Relaxed structures: BaPd2P4

In BaPd2P4, one P atom in 16 was replaced by O or S. All runs used one cell of 28 atoms, in which the atoms and the lattice relaxed.

BaPd2P4 (I4/mmm), relaxed in r2SCAN+D3(BJ) (our DFT code):
{"group": "I4/mmm", "cell": {"a": 6.809, "c": 5.922}, "sites": [["Ba", "2a", 0, 0, 0], ["P", "8j", 0, 0.2269, 0.5], ["Pd", "4d", 0, 0.5, 0.25]]}

BaPd2P4 (I4/mmm), relaxed in HSE06 (our DFT code):
{"group": "I4/mmm", "cell": {"a": 6.852, "c": 5.91}, "sites": [["Ba", "2a", 0, 0, 0], ["P", "8j", 0, 0.2246, 0.5], ["Pd", "4d", 0, 0.5, 0.25]]}

BaPd2P4 (I4/mmm), relaxed in HISS+SOC (our DFT code):
{"group": "I4/mmm", "cell": {"a": 6.85, "c": 5.875}, "sites": [["Ba", "2a", 0, 0, 0], ["P", "8j", 0, 0.2225, 0.5], ["Pd", "4d", 0, 0.5, 0.25]]}

BaPd2P4 (I4/mmm), relaxed in WC (SIESTA):
{"group": "I4/mmm", "cell": {"a": 6.841, "c": 5.923}, "sites": [["Ba", "2a", 0, 0, 0], ["P", "8j", 0, 0.2277, 0.5], ["Pd", "4d", 0, 0.5, 0.25]]}

O substituting for P in BaPd2P4 (I4/mmm), 1 in 16, relaxed in r2SCAN (our DFT code):
{"group": "Fmm2", "cell": {"a": 12.107, "b": 13.611, "c": 13.578}, "sites": [["Ba", "8c", 0, 0.245, 0.7496], ["Ba", "8d", 0.2492, 0, 0.994], ["O", "4a", 0, 0, 0.9259], ["P", "4a", 0, 0, 0.1241], ["P", "4a", 0, 0, 0.3899], ["P", "4a", 0, 0, 0.619], ["P", "8b", 0.25, 0.25, 0.1322], ["P", "8b", 0.25, 0.25, 0.3645], ["P", "8c", 0, 0.1046, 0.003], ["P", "8c", 0, 0.1158, 0.5021], ["P", "16e", 0.2475, 0.1382, 0.2485], ["Pd", "8d", 0.1284, 0, 0.2554], ["Pd", "8d", 0.143, 0, 0.727], ["Pd", "16e", 0.1179, 0.2424, 0.9979]]}

O substituting for P in BaPd2P4 (I4/mmm), 1 in 16, relaxed in PBEsol (our DFT code):
{"group": "Fmm2", "cell": {"a": 11.879, "b": 13.527, "c": 13.557}, "sites": [["Ba", "8c", 0, 0.2459, 0.7502], ["Ba", "8d", 0.2493, 0, 0.5053], ["O", "4a", 0, 0, 0.5755], ["P", "4a", 0, 0, 0.1103], ["P", "4a", 0, 0, 0.3771], ["P", "4a", 0, 0, 0.8825], ["P", "8b", 0.25, 0.25, 0.1357], ["P", "8b", 0.25, 0.25, 0.3674], ["P", "8c", 0, 0.1055, 0.4978], ["P", "8c", 0, 0.1165, 0.9984], ["P", "16e", 0.2476, 0.1376, 0.2513], ["Pd", "8d", 0.1263, 0, 0.2448], ["Pd", "8d", 0.1409, 0, 0.7714], ["Pd", "16e", 0.1203, 0.2431, 0.5018]]}

O substituting for P in BaPd2P4 (I4/mmm), 1 in 16, relaxed in r2SCAN+D3(BJ) (our DFT code):
{"group": "Fmm2", "cell": {"a": 12.049, "b": 13.541, "c": 13.455}, "sites": [["Ba", "8c", 0, 0.2471, 0.7495], ["Ba", "8d", 0.2495, 0, 0.9951], ["O", "4a", 0, 0, 0.9239], ["P", "4a", 0, 0, 0.1241], ["P", "4a", 0, 0, 0.3885], ["P", "4a", 0, 0, 0.6184], ["P", "8b", 0.25, 0.25, 0.1319], ["P", "8b", 0.25, 0.25, 0.3648], ["P", "8c", 0, 0.1047, 0.0019], ["P", "8c", 0, 0.1159, 0.5016], ["P", "16e", 0.2489, 0.138, 0.2487], ["Pd", "8d", 0.1304, 0, 0.2548], ["Pd", "8d", 0.1401, 0, 0.73], ["Pd", "16e", 0.1176, 0.2424, 0.9978]]}

O substituting for P in BaPd2P4 (I4/mmm), 1 in 16, relaxed in HSE06 (our DFT code):
{"group": "Fmm2", "cell": {"a": 12.024, "b": 13.584, "c": 13.631}, "sites": [["Ba", "8c", 0, 0.2451, 0.7507], ["Ba", "8d", 0.25, 0, 0.5055], ["O", "4a", 0, 0, 0.5716], ["P", "4a", 0, 0, 0.1085], ["P", "4a", 0, 0, 0.3759], ["P", "4a", 0, 0, 0.8829], ["P", "8b", 0.25, 0.25, 0.1372], ["P", "8b", 0.25, 0.25, 0.3667], ["P", "8c", 0, 0.1037, 0.4962], ["P", "8c", 0, 0.1155, 0.9978], ["P", "16e", 0.2471, 0.1388, 0.2519], ["Pd", "8d", 0.1275, 0, 0.2441], ["Pd", "8d", 0.143, 0, 0.7737], ["Pd", "16e", 0.1187, 0.2421, 0.5025]]}

O substituting for P in BaPd2P4 (I4/mmm), 1 in 16, relaxed in HISS+SOC (our DFT code):
{"group": "Fmm2", "cell": {"a": 11.929, "b": 13.561, "c": 13.684}, "sites": [["Ba", "8c", 0, 0.2412, 0.751], ["Ba", "8d", 0.2495, 0, 0.5066], ["O", "4a", 0, 0, 0.5709], ["P", "4a", 0, 0, 0.1051], ["P", "4a", 0, 0, 0.3784], ["P", "4a", 0, 0, 0.8824], ["P", "8b", 0.25, 0.25, 0.1388], ["P", "8b", 0.25, 0.25, 0.3649], ["P", "8c", 0, 0.103, 0.4965], ["P", "8c", 0, 0.1146, 0.9964], ["P", "16e", 0.2448, 0.1397, 0.2518], ["Pd", "8d", 0.1217, 0, 0.2434], ["Pd", "8d", 0.1466, 0, 0.775], ["Pd", "16e", 0.1209, 0.242, 0.5027]]}

O substituting for P in BaPd2P4 (I4/mmm), 1 in 16, relaxed in WC (SIESTA):
{"group": "Fmm2", "cell": {"a": 12.005, "b": 13.607, "c": 13.549}, "sites": [["Ba", "8c", 0, 0.2474, 0.75], ["Ba", "8d", 0.2492, 0, 0.9957], ["O", "4a", 0, 0, 0.9213], ["P", "4a", 0, 0, 0.1225], ["P", "4a", 0, 0, 0.3882], ["P", "4a", 0, 0, 0.6174], ["P", "8b", 0.25, 0.25, 0.1322], ["P", "8b", 0.25, 0.25, 0.3648], ["P", "8c", 0, 0.1058, 0.0012], ["P", "8c", 0, 0.1161, 0.5013], ["P", "16e", 0.2488, 0.1375, 0.2488], ["Pd", "8d", 0.1285, 0, 0.2544], ["Pd", "8d", 0.1387, 0, 0.7315], ["Pd", "16e", 0.1194, 0.2434, 0.9982]]}

S substituting for P in BaPd2P4 (I4/mmm), 1 in 16, relaxed in r2SCAN (our DFT code):
{"group": "Fmm2", "cell": {"a": 12.031, "b": 13.745, "c": 13.602}, "sites": [["Ba", "8c", 0, 0.2444, 0.7503], ["Ba", "8d", 0.2496, 0, 0.9988], ["P", "4a", 0, 0, 0.1145], ["P", "4a", 0, 0, 0.3901], ["P", "4a", 0, 0, 0.6194], ["P", "8b", 0.25, 0.25, 0.1353], ["P", "8b", 0.25, 0.25, 0.3637], ["P", "8c", 0, 0.1132, 0.503], ["P", "8c", 0, 0.1154, 0.0037], ["P", "16e", 0.2448, 0.1378, 0.2493], ["Pd", "8d", 0.1229, 0, 0.2519], ["Pd", "8d", 0.1412, 0, 0.7392], ["Pd", "16e", 0.1222, 0.2486, 0], ["S", "4a", 0, 0, 0.8871]]}

S substituting for P in BaPd2P4 (I4/mmm), 1 in 16, relaxed in PBEsol (our DFT code):
{"group": "Fmm2", "cell": {"a": 11.829, "b": 13.644, "c": 13.54}, "sites": [["Ba", "8c", 0, 0.2474, 0.7498], ["Ba", "8d", 0.25, 0, 0.9999], ["P", "4a", 0, 0, 0.1147], ["P", "4a", 0, 0, 0.3881], ["P", "4a", 0, 0, 0.6172], ["P", "8b", 0.25, 0.25, 0.1351], ["P", "8b", 0.25, 0.25, 0.3636], ["P", "8c", 0, 0.1138, 0.5017], ["P", "8c", 0, 0.1156, 0.0032], ["P", "16e", 0.2467, 0.1368, 0.2493], ["Pd", "8d", 0.1242, 0, 0.251], ["Pd", "8d", 0.1342, 0, 0.7447], ["Pd", "16e", 0.1233, 0.249, 0.9996], ["S", "4a", 0, 0, 0.8863]]}

S substituting for P in BaPd2P4 (I4/mmm), 1 in 16, relaxed in r2SCAN+D3(BJ) (our DFT code):
{"group": "Fmm2", "cell": {"a": 11.957, "b": 13.666, "c": 13.523}, "sites": [["Ba", "8c", 0, 0.2452, 0.7501], ["Ba", "8d", 0.2498, 0, 0.9992], ["P", "4a", 0, 0, 0.1144], ["P", "4a", 0, 0, 0.3896], ["P", "4a", 0, 0, 0.6189], ["P", "8b", 0.25, 0.25, 0.1351], ["P", "8b", 0.25, 0.25, 0.3637], ["P", "8c", 0, 0.1133, 0.5027], ["P", "8c", 0, 0.1153, 0.0033], ["P", "16e", 0.2453, 0.1376, 0.2493], ["Pd", "8d", 0.1235, 0, 0.2515], ["Pd", "8d", 0.1391, 0, 0.7415], ["Pd", "16e", 0.1222, 0.2486, 0.9998], ["S", "4a", 0, 0, 0.8862]]}

S substituting for P in BaPd2P4 (I4/mmm), 1 in 16, relaxed in HSE06 (our DFT code):
{"group": "Fmm2", "cell": {"a": 11.943, "b": 13.726, "c": 13.64}, "sites": [["Ba", "8c", 0, 0.2453, 0.7497], ["Ba", "8d", 0.2498, 0, 0.4994], ["P", "4a", 0, 0, 0.1138], ["P", "4a", 0, 0, 0.3912], ["P", "4a", 0, 0, 0.6177], ["P", "8b", 0.25, 0.25, 0.1363], ["P", "8b", 0.25, 0.25, 0.3623], ["P", "8c", 0, 0.1126, 0.503], ["P", "8c", 0, 0.1143, 0.0035], ["P", "16e", 0.2454, 0.1384, 0.2492], ["Pd", "8d", 0.1216, 0, 0.2517], ["Pd", "8d", 0.1397, 0, 0.7398], ["Pd", "16e", 0.1231, 0.2483, 0.9997], ["S", "4a", 0, 0, 0.8905]]}

S substituting for P in BaPd2P4 (I4/mmm), 1 in 16, relaxed in HISS+SOC (our DFT code):
{"group": "Fmm2", "cell": {"a": 11.9, "b": 13.71, "c": 13.623}, "sites": [["Ba", "8c", 0, 0.2438, 0.7494], ["Ba", "8d", 0.2499, 0, 0.4992], ["P", "4a", 0, 0, 0.1132], ["P", "4a", 0, 0, 0.393], ["P", "4a", 0, 0, 0.6178], ["P", "8b", 0.25, 0.25, 0.1371], ["P", "8b", 0.25, 0.25, 0.3613], ["P", "8c", 0, 0.112, 0.5037], ["P", "8c", 0, 0.1135, 0.0036], ["P", "16e", 0.2449, 0.1394, 0.249], ["Pd", "8d", 0.1198, 0, 0.2523], ["Pd", "8d", 0.1424, 0, 0.738], ["Pd", "16e", 0.1235, 0.248, 0.9995], ["S", "4a", 0, 0, 0.8926]]}

S substituting for P in BaPd2P4 (I4/mmm), 1 in 16, relaxed in WC (SIESTA):
{"group": "Fmm2", "cell": {"a": 11.946, "b": 13.716, "c": 13.593}, "sites": [["Ba", "8c", 0, 0.2471, 0.7499], ["Ba", "8d", 0.2498, 0, 0.5002], ["P", "4a", 0, 0, 0.1147], ["P", "4a", 0, 0, 0.3881], ["P", "4a", 0, 0, 0.6175], ["P", "8b", 0.25, 0.25, 0.1349], ["P", "8b", 0.25, 0.25, 0.3638], ["P", "8c", 0, 0.1138, 0.5018], ["P", "8c", 0, 0.1156, 0.0031], ["P", "16e", 0.2463, 0.137, 0.2493], ["Pd", "8d", 0.1244, 0, 0.2511], ["Pd", "8d", 0.1348, 0, 0.7448], ["Pd", "16e", 0.1231, 0.249, 0.9996], ["S", "4a", 0, 0, 0.8848]]}
